Relaxed structures: ZrTi2N4

In ZrTi2N4, one Ti atom in 12 was replaced by Ga, Sb or Ta. All runs used one cell of 42 atoms, in which the atoms and the lattice relaxed.

ZrTi2N4 (Cmcm), relaxed in r2SCAN+rVV10:
{"group": "Cmcm", "cell": {"a": 2.975, "b": 9.76, "c": 9.946}, "sites": [["N", "4a", 0, 0, 0], ["N", "4c", 0, 0.457, 0.25], ["N", "8f", 0, 0.2682, 0.6179], ["Ti", "8f", 0, 0.3679, 0.0695], ["Zr", "4c", 0, 0.1141, 0.25]]}

Ga substituting for Ti in ZrTi2N4 (Cmcm), 1 in 12, relaxed in r2SCAN:
42
Lattice="4.4805 4.8992 0.0012 -4.4805 4.8992 0.0012 0 0.0025 9.9356" pbc="T T T"
Ga -2.987 3.582 0.716
Ti -0.019 3.577 0.681
Ti 3.006 3.577 0.681
N -1.44 2.223 1.176
N 1.493 2.26 1.17
N -0.054 7.122 1.177
Zr -0.003 1.122 2.499
N -2.987 4.493 2.476
N 0 4.478 2.486
N 2.987 4.478 2.486
Zr -1.49 6.021 2.501
Zr 1.493 6.014 2.454
N -1.5 2.285 3.8
N 1.493 2.288 3.805
N 0.006 7.184 3.801
Ti -2.987 3.622 4.239
Ti 0.002 3.626 4.275
Ti 2.985 3.626 4.275
N 0.001 0.017 4.954
N -1.495 4.916 4.956
N 1.493 4.908 4.966
Ti -2.987 6.194 5.655
Ti 0.004 6.217 5.668
Ti 2.983 6.217 5.668
N -0.004 2.63 6.142
N -1.49 7.529 6.143
N 1.493 7.529 6.153
N -2.987 5.325 7.449
N 0.006 5.319 7.445
N 2.981 5.319 7.445
Zr -1.494 3.793 7.481
Zr 1.493 3.78 7.459
Zr 0 8.693 7.482
N 0.008 2.63 8.763
N -1.502 7.529 8.764
N 1.493 7.571 8.807
Ti -2.987 6.157 9.266
Ti -0.003 6.176 9.258
Ti 2.99 6.176 9.258
N -1.455 4.908 9.893
N 1.493 4.902 9.933
N 4.442 4.908 9.893

Ga substituting for Ti in ZrTi2N4 (Cmcm), 1 in 12, relaxed in PBEsol:
42
Lattice="4.4579 4.8702 0.002 -4.4579 4.8702 0.002 0 0.004 9.8585" pbc="T T T"
Ga -2.972 3.554 0.715
Ti -0.012 3.556 0.671
Ti 2.984 3.556 0.671
N -1.432 2.201 1.178
N 1.486 2.246 1.175
N -0.054 7.071 1.18
Zr 1.486 5.977 2.448
Zr -0.003 1.121 2.488
N -0.002 4.438 2.466
N 2.974 4.438 2.466
N -2.972 4.461 2.463
Zr -1.483 5.991 2.49
N -1.492 2.276 3.762
N 1.486 2.279 3.768
N 0.006 7.146 3.764
Ti -2.972 3.61 4.217
Ti 0.001 3.61 4.246
Ti 2.971 3.61 4.246
N 0 0.021 4.916
N -1.486 4.892 4.918
N 1.486 4.889 4.919
Ti -2.972 6.17 5.61
Ti 0.004 6.184 5.62
Ti 2.968 6.184 5.62
N -0.002 2.618 6.108
N -1.484 7.488 6.11
N 1.486 7.489 6.119
Zr -1.486 3.774 7.422
Zr 1.486 3.759 7.41
N -2.972 5.307 7.391
N 0.007 5.3 7.386
N 2.965 5.3 7.386
Zr 0 8.644 7.424
N 0.007 2.607 8.684
N -1.493 7.478 8.686
N 1.486 7.523 8.728
Ti -2.972 6.116 9.194
Ti -0.004 6.142 9.185
Ti 2.976 6.142 9.185
N -1.447 4.871 9.808
N 1.486 4.861 9.848
N 4.419 4.871 9.808

Ga substituting for Ti in ZrTi2N4 (Cmcm), 1 in 12, relaxed in r2SCAN+rVV10:
42
Lattice="4.4744 4.8906 0.0013 -4.4744 4.8906 0.0013 0 0.0027 9.909" pbc="T T T"
Ga -2.983 3.574 0.713
Ti -0.019 3.57 0.678
Ti 3.002 3.57 0.678
N -1.439 2.217 1.175
N 1.491 2.254 1.17
N -0.053 7.108 1.177
Zr -0.003 1.118 2.494
N -2.983 4.481 2.469
N 0.001 4.466 2.479
N 2.982 4.466 2.479
Zr -1.489 6.009 2.496
Zr 1.491 6.004 2.451
N -1.497 2.281 3.789
N 1.491 2.284 3.794
N 0.006 7.172 3.79
Ti -2.983 3.618 4.231
Ti 0.001 3.62 4.264
Ti 2.982 3.62 4.264
N 0.001 0.019 4.94
N -1.492 4.909 4.941
N 1.491 4.902 4.95
Ti -2.983 6.188 5.64
Ti 0.004 6.208 5.651
Ti 2.979 6.208 5.651
N -0.003 2.627 6.128
N -1.488 7.518 6.129
N 1.491 7.518 6.139
Zr 1.491 3.776 7.443
N -2.983 5.32 7.429
N 0.006 5.314 7.425
N 2.977 5.314 7.425
Zr -1.492 3.789 7.462
Zr 0 8.679 7.463
N 0.008 2.624 8.738
N -1.5 7.515 8.74
N 1.491 7.556 8.782
Ti -2.983 6.145 9.242
Ti -0.002 6.166 9.233
Ti 2.985 6.166 9.233
N -1.454 4.896 9.865
N 1.491 4.89 9.903
N 4.437 4.896 9.865

Ga substituting for Ti in ZrTi2N4 (Cmcm), 1 in 12, relaxed in HSE06:
42
Lattice="4.4625 4.8791 0.002 -4.4625 4.8791 0.002 0 0.0041 9.8843" pbc="T T T"
Ga -2.975 3.563 0.714
Ti -0.022 3.557 0.676
Ti 2.997 3.557 0.676
N -1.429 2.209 1.172
N 1.487 2.25 1.163
N -0.059 7.088 1.174
Zr 1.487 5.985 2.443
Zr -0.003 1.114 2.492
N -2.975 4.477 2.47
N 0 4.459 2.474
N 2.975 4.459 2.474
Zr -1.485 5.993 2.494
N -1.494 2.279 3.784
N 1.487 2.283 3.79
N 0.006 7.158 3.786
Ti -2.975 3.607 4.22
Ti 0.001 3.614 4.254
Ti 2.973 3.614 4.254
N 0.001 0.021 4.927
N -1.488 4.9 4.929
N 1.487 4.89 4.938
Ti -2.975 6.176 5.626
Ti 0.004 6.198 5.639
Ti 2.971 6.198 5.639
N -0.004 2.62 6.11
N -1.484 7.499 6.112
N 1.487 7.499 6.12
Zr -1.488 3.785 7.447
Zr 1.487 3.771 7.424
N -2.975 5.306 7.412
N 0.007 5.299 7.406
N 2.968 5.299 7.406
Zr 0 8.664 7.449
N 0.008 2.619 8.72
N -1.496 7.498 8.722
N 1.487 7.535 8.758
Ti -2.975 6.131 9.22
Ti -0.001 6.153 9.21
Ti 2.976 6.153 9.21
N -1.446 4.888 9.835
N 4.421 4.888 9.835
N 1.487 4.882 9.88

Sb substituting for Ti in ZrTi2N4 (Cmcm), 1 in 12, relaxed in r2SCAN:
42
Lattice="4.4862 4.9128 0.001 -4.4862 4.9128 0.001 0 0.002 9.9983" pbc="T T T"
N 1.495 4.869 0
Sb -2.991 3.592 0.738
Ti 0.059 3.591 0.696
Ti 2.932 3.591 0.696
N -1.463 2.209 1.178
N 1.495 2.277 1.189
N -0.033 7.121 1.179
N -0.028 4.478 2.5
N 3.019 4.478 2.5
N -2.991 4.559 2.51
Zr 1.495 5.964 2.547
Zr -0.016 1.193 2.568
Zr -1.48 6.105 2.569
N -1.522 2.283 3.844
N 1.495 2.292 3.841
N 0.026 7.196 3.845
Ti -2.991 3.593 4.339
Ti 0.004 3.668 4.33
Ti 2.987 3.668 4.33
N -0.004 0.032 4.989
N -1.492 4.945 4.99
N 1.495 4.933 4.968
Ti -2.991 6.207 5.667
Ti -0.019 6.242 5.691
Ti 3.01 6.242 5.691
N -0.008 2.66 6.177
N -1.487 7.573 6.178
N 1.495 7.586 6.198
Zr -1.493 3.793 7.508
Zr 1.495 3.777 7.47
N -2.991 5.341 7.482
N 0.017 5.34 7.491
N 2.974 5.34 7.491
Zr -0.003 8.706 7.509
N 0.018 2.616 8.812
N -1.514 7.529 8.813
N 1.495 7.592 8.875
Ti -2.991 6.241 9.215
Ti -0.052 6.136 9.273
Ti 3.043 6.136 9.273
N -1.47 4.888 9.923
N 4.461 4.888 9.923

Sb substituting for Ti in ZrTi2N4 (Cmcm), 1 in 12, relaxed in PBEsol:
42
Lattice="4.4642 4.885 0.0028 -4.4642 4.885 0.0028 0 0.0057 9.928" pbc="T T T"
Sb -2.976 3.568 0.745
Ti 0.059 3.568 0.686
Ti 2.918 3.568 0.686
N -1.45 2.182 1.179
N 1.488 2.258 1.192
N -0.038 7.067 1.182
N -0.033 4.441 2.482
N 3.009 4.441 2.482
N -2.976 4.536 2.511
Zr 1.488 5.926 2.539
Zr -0.015 1.192 2.559
Zr -1.473 6.077 2.561
N -1.516 2.279 3.809
N 1.488 2.292 3.808
N 0.028 7.164 3.812
Ti -2.976 3.581 4.314
Ti 0.004 3.65 4.302
Ti 2.972 3.65 4.302
N 1.488 4.916 4.926
N -0.004 0.037 4.956
N -1.484 4.922 4.959
Ti -2.976 6.181 5.633
Ti -0.017 6.212 5.651
Ti 2.993 6.212 5.651
N -0.007 2.646 6.147
N -1.481 7.531 6.15
N 1.488 7.544 6.171
Zr 1.488 3.756 7.426
N -2.976 5.323 7.428
N 0.02 5.322 7.435
N 2.956 5.322 7.435
Zr -1.485 3.778 7.455
Zr -0.004 8.663 7.458
N 0.017 2.601 8.74
N -1.505 7.486 8.742
N 1.488 7.549 8.807
Ti -0.05 6.106 9.206
Ti 3.026 6.106 9.206
Ti -2.976 6.204 9.158
N -1.458 4.858 9.841
N 4.435 4.858 9.841
N 1.488 4.842 9.921

Sb substituting for Ti in ZrTi2N4 (Cmcm), 1 in 12, relaxed in r2SCAN+rVV10:
42
Lattice="4.4798 4.9039 0.0013 -4.4798 4.9039 0.0013 0 0.0026 9.973" pbc="T T T"
Sb -2.987 3.585 0.738
Ti 0.058 3.587 0.694
Ti 2.929 3.587 0.694
N -1.462 2.203 1.176
N 1.493 2.271 1.185
N -0.031 7.107 1.177
N -2.987 4.547 2.506
N -0.029 4.466 2.493
N 3.015 4.466 2.493
Zr 1.493 5.952 2.542
Zr -0.015 1.189 2.559
Zr -1.478 6.093 2.561
N -1.518 2.278 3.832
N 1.493 2.288 3.829
N 0.025 7.182 3.833
Ti -2.987 3.589 4.328
Ti 0.003 3.657 4.319
Ti 2.984 3.657 4.319
N -0.003 0.03 4.978
N -1.49 4.934 4.98
N 1.493 4.925 4.955
Ti -2.987 6.198 5.656
Ti -0.017 6.229 5.677
Ti 3.003 6.229 5.677
N -0.007 2.656 6.163
N -1.486 7.559 6.164
N 1.493 7.572 6.183
Zr -1.491 3.788 7.486
Zr 1.493 3.771 7.454
N -2.987 5.335 7.464
N 0.017 5.334 7.472
N 2.97 5.334 7.472
Zr -0.003 8.692 7.487
N 0.016 2.614 8.788
N -1.51 7.518 8.79
N 1.493 7.579 8.85
Ti -0.051 6.13 9.25
Ti 3.038 6.13 9.25
Ti -2.987 6.229 9.198
N -1.469 4.881 9.901
N 4.455 4.881 9.901
N 1.493 4.864 9.971

Sb substituting for Ti in ZrTi2N4 (Cmcm), 1 in 12, relaxed in HSE06:
42
Lattice="4.4667 4.8903 0.0007 -4.4667 4.8903 0.0007 0 0.0015 9.945" pbc="T T T"
Sb -2.978 3.571 0.736
Ti 0.059 3.57 0.69
Ti 2.919 3.57 0.69
N -1.456 2.196 1.171
N 1.489 2.269 1.179
N -0.033 7.086 1.172
N -2.978 4.536 2.494
N -0.029 4.454 2.486
N 3.007 4.454 2.486
Zr 1.489 5.932 2.536
Zr -0.016 1.184 2.561
Zr -1.473 6.075 2.561
N -1.516 2.273 3.827
N 1.489 2.282 3.824
N 0.027 7.163 3.828
Ti -2.978 3.576 4.317
Ti 0.003 3.652 4.308
Ti 2.975 3.652 4.308
N 1.489 4.913 4.939
N -0.004 0.035 4.96
N -1.485 4.925 4.961
Ti -2.978 6.184 5.634
Ti -0.018 6.215 5.659
Ti 2.996 6.215 5.659
N -0.008 2.651 6.143
N -1.481 7.541 6.143
N 1.489 7.556 6.161
Zr 1.489 3.76 7.434
N -2.978 5.32 7.442
Zr -1.486 3.78 7.468
N 0.017 5.318 7.452
N 2.96 5.318 7.452
Zr -0.003 8.67 7.468
N 0.017 2.6 8.769
N -1.506 7.49 8.77
N 1.489 7.554 8.83
Ti -0.053 6.111 9.221
Ti 3.031 6.111 9.221
Ti -2.978 6.204 9.167
N 1.489 4.843 9.944
N -1.463 4.862 9.863
N -0.026 9.753 9.863

Ta substituting for Ti in ZrTi2N4 (Cmcm), 1 in 12, relaxed in r2SCAN:
42
Lattice="4.4731 4.8987 0.0028 -4.4731 4.8987 0.0028 0 0.0056 10.0059" pbc="T T T"
Ta -2.982 3.605 0.709
Ti 0.037 3.616 0.706
Ti 2.945 3.616 0.706
N -1.495 2.257 1.193
N 1.491 2.276 1.184
N 0.004 7.155 1.196
Zr -0.005 1.155 2.523
N -2.982 4.5 2.514
N -0.011 4.475 2.506
N 2.993 4.475 2.506
Zr -1.486 6.054 2.526
Zr 1.491 5.994 2.552
N -1.493 2.27 3.837
N 1.491 2.271 3.832
N 0.002 7.168 3.84
Ti -2.982 3.6 4.347
Ti 0 3.617 4.319
Ti 2.982 3.617 4.319
N -1.489 4.902 5.016
N 1.491 4.908 4.988
N 4.471 4.902 5.016
Ti -2.982 6.196 5.701
Ti -0.008 6.192 5.692
Ti 2.99 6.192 5.692
N 0.002 2.638 6.181
N -1.493 7.537 6.184
N 1.491 7.539 6.177
Zr -1.49 3.77 7.487
Zr 1.491 3.77 7.498
N -2.982 5.323 7.506
N 0.004 5.324 7.507
N 2.979 5.324 7.507
Zr -0.001 8.668 7.49
N 0.002 2.633 8.825
N -1.493 7.532 8.828
N 1.491 7.535 8.818
Ti -2.982 6.221 9.271
Ti -0.016 6.17 9.278
Ti 2.998 6.17 9.278
N -1.484 4.906 9.995
N 1.491 4.891 10.007
N 4.466 4.906 9.995

Ta substituting for Ti in ZrTi2N4 (Cmcm), 1 in 12, relaxed in PBEsol:
42
Lattice="4.4502 4.8688 0.0031 -4.4502 4.8688 0.0031 0 0.0062 9.9277" pbc="T T T"
N 1.483 4.859 0.002
Ta -2.967 3.583 0.7
Ti 0.034 3.593 0.698
Ti 2.932 3.593 0.698
N -1.483 2.239 1.195
N 1.483 2.26 1.185
N 0 7.108 1.198
Zr -0.005 1.147 2.506
N -0.013 4.435 2.486
N 2.98 4.435 2.486
N -2.967 4.464 2.502
Zr -1.479 6.015 2.509
Zr 1.483 5.957 2.53
N -1.486 2.258 3.796
N 1.483 2.261 3.792
N 0.003 7.127 3.799
Ti -2.967 3.576 4.312
Ti 0 3.594 4.288
Ti 2.967 3.594 4.288
N 1.483 4.879 4.949
N -1.482 4.872 4.977
N 4.449 4.872 4.977
Ti -0.007 6.156 5.648
Ti 2.974 6.156 5.648
Ti -2.967 6.157 5.656
N 0.001 2.62 6.143
N -1.485 7.489 6.147
N 1.483 7.49 6.141
Zr 1.483 3.748 7.438
Zr -1.482 3.75 7.428
N -2.967 5.302 7.447
N 0.004 5.303 7.446
N 2.962 5.303 7.446
Zr -0.001 8.619 7.431
N 0.001 2.619 8.745
N -1.485 7.488 8.748
N 1.483 7.488 8.736
Ti -0.014 6.136 9.209
Ti 2.981 6.136 9.209
Ti -2.967 6.185 9.204
N -1.473 4.879 9.915
N 4.44 4.879 9.915

Ta substituting for Ti in ZrTi2N4 (Cmcm), 1 in 12, relaxed in r2SCAN+rVV10:
42
Lattice="4.4666 4.8893 0.0028 -4.4666 4.8893 0.0028 0 0.0056 9.9785" pbc="T T T"
Ta -2.978 3.599 0.706
Ti 0.036 3.608 0.703
Ti 2.942 3.608 0.703
N -1.492 2.251 1.191
N 1.489 2.269 1.181
N 0.003 7.14 1.193
Zr -0.005 1.151 2.516
N -2.978 4.487 2.51
N -0.011 4.462 2.499
N 2.989 4.462 2.499
Zr -1.484 6.04 2.519
Zr 1.489 5.981 2.543
N -1.491 2.264 3.825
N 1.489 2.266 3.82
N 0.002 7.154 3.827
Ti -2.978 3.593 4.335
Ti -0.001 3.608 4.308
Ti 2.979 3.608 4.308
N -1.487 4.892 5.002
N 1.489 4.899 4.975
N 4.465 4.892 5.002
Ti -2.978 6.185 5.686
Ti -0.007 6.18 5.676
Ti 2.985 6.18 5.676
N 0.002 2.634 6.165
N -1.491 7.523 6.168
N 1.489 7.525 6.162
Zr -1.488 3.764 7.467
Zr 1.489 3.766 7.477
N -2.978 5.316 7.486
N 0.003 5.319 7.486
N 2.975 5.319 7.486
Zr -0.001 8.654 7.469
N 0.001 2.631 8.799
N -1.49 7.52 8.802
N 1.489 7.521 8.792
Ti -2.978 6.211 9.246
Ti -0.015 6.16 9.255
Ti 2.992 6.16 9.255
N -1.481 4.897 9.968
N 1.489 4.883 9.98
N 4.459 4.897 9.968

Ta substituting for Ti in ZrTi2N4 (Cmcm), 1 in 12, relaxed in HSE06:
42
Lattice="4.4538 4.8762 0.0028 -4.4538 4.8762 0.0028 0 0.0056 9.9528" pbc="T T T"
Ta -2.969 3.589 0.704
Ti 0.037 3.596 0.701
Ti 2.932 3.596 0.701
N -1.485 2.243 1.185
N 1.485 2.265 1.174
N 0.001 7.119 1.188
Zr -0.005 1.147 2.511
N -2.969 4.479 2.505
N -0.011 4.451 2.492
N 2.98 4.451 2.492
Zr -1.479 6.023 2.514
Zr 1.485 5.963 2.538
N -1.486 2.26 3.82
N 1.485 2.261 3.815
N 0.002 7.136 3.823
Ti -2.969 3.583 4.327
Ti -0.001 3.598 4.296
Ti 2.97 3.598 4.296
N -1.482 4.88 4.99
N 1.485 4.887 4.961
N 4.452 4.88 4.99
Ti -2.969 6.172 5.672
Ti -0.008 6.165 5.661
Ti 2.977 6.165 5.661
N 0.002 2.626 6.145
N -1.487 7.502 6.148
N 1.485 7.505 6.141
Zr -1.484 3.756 7.448
Zr 1.485 3.758 7.46
N -2.969 5.301 7.467
N 0.003 5.304 7.467
N 2.966 5.304 7.467
Zr -0.001 8.632 7.45
N 0.002 2.622 8.78
N -1.486 7.498 8.783
N 1.485 7.498 8.77
Ti -0.015 6.142 9.229
Ti 2.984 6.142 9.229
Ti -2.969 6.195 9.221
N -1.475 4.884 9.939
N 4.444 4.884 9.939
N 1.485 4.867 9.953
